Relaxed structures: Pb4SSeTe2

Biaxial strain was applied to Pb4SSeTe2 in the (001) plane. Positive strain is tensile. Indices refer to the conventional cell of the ordered crystal (Pmm2). The atoms and the rest of the lattice relaxed, so that the only stress is the imposed one.

Pb4SSeTe2 (Pmm2), -1.6% biaxial strain in the (001) plane, relaxed in PBE:
{"group": "Pmm2", "cell": {"a": 4.39, "b": 6.295, "c": 9.092}, "sites": [["Pb", "1a", 0, 0, 0.5157], ["Pb", "1a", 0, 0, 0.991], ["Pb", "1d", 0.5, 0.5, 0.216], ["Pb", "1d", 0.5, 0.5, 0.7581], ["S", "1b", 0, 0.5, 0.0016], ["Se", "1c", 0.5, 0, 0.7587], ["Te", "1b", 0, 0.5, 0.5021], ["Te", "1c", 0.5, 0, 0.2568]]}

Pb4SSeTe2 (Pmm2), -0.8% biaxial strain in the (001) plane, relaxed in PBE:
{"group": "Pmm2", "cell": {"a": 4.425, "b": 6.346, "c": 9.037}, "sites": [["Pb", "1a", 0, 0, 0.5152], ["Pb", "1a", 0, 0, 0.9905], ["Pb", "1d", 0.5, 0.5, 0.2172], ["Pb", "1d", 0.5, 0.5, 0.7594], ["S", "1b", 0, 0.5, 0.0017], ["Se", "1c", 0.5, 0, 0.758], ["Te", "1b", 0, 0.5, 0.5024], ["Te", "1c", 0.5, 0, 0.2557]]}

Pb4SSeTe2 (Pmm2), +0.8% biaxial strain in the (001) plane, relaxed in PBE:
{"group": "Pmm2", "cell": {"a": 4.497, "b": 6.449, "c": 8.931}, "sites": [["Pb", "1a", 0, 0, 0.5147], ["Pb", "1a", 0, 0, 0.9898], ["Pb", "1d", 0.5, 0.5, 0.2193], ["Pb", "1d", 0.5, 0.5, 0.7615], ["S", "1b", 0, 0.5, 0.0015], ["Se", "1c", 0.5, 0, 0.7568], ["Te", "1b", 0, 0.5, 0.5025], ["Te", "1c", 0.5, 0, 0.2539]]}

Pb4SSeTe2 (Pmm2), +1.6% biaxial strain in the (001) plane, relaxed in PBE (doubtful):
{"group": "Pmm2", "cell": {"a": 4.533, "b": 6.5, "c": 8.881}, "sites": [["Pb", "1a", 0, 0, 0.5146], ["Pb", "1a", 0, 0, 0.9894], ["Pb", "1d", 0.5, 0.5, 0.2202], ["Pb", "1d", 0.5, 0.5, 0.7625], ["S", "1b", 0, 0.5, 0.0013], ["Se", "1c", 0.5, 0, 0.7563], ["Te", "1b", 0, 0.5, 0.5025], ["Te", "1c", 0.5, 0, 0.2532]]}

Pb4SSeTe2 (Pmm2), +1.6% biaxial strain in the (001) plane, other dimensions held, relaxed in PBE:
{"group": "Pmm2", "cell": {"a": 4.533, "b": 6.5, "c": 8.983}, "sites": [["Pb", "1a", 0, 0, 0.5127], ["Pb", "1a", 0, 0, 0.9882], ["Pb", "1d", 0.5, 0.5, 0.2157], ["Pb", "1d", 0.5, 0.5, 0.7585], ["S", "1b", 0, 0.5, 0.005], ["Se", "1c", 0.5, 0, 0.7587], ["Te", "1b", 0, 0.5, 0.5059], ["Te", "1c", 0.5, 0, 0.2552]]}
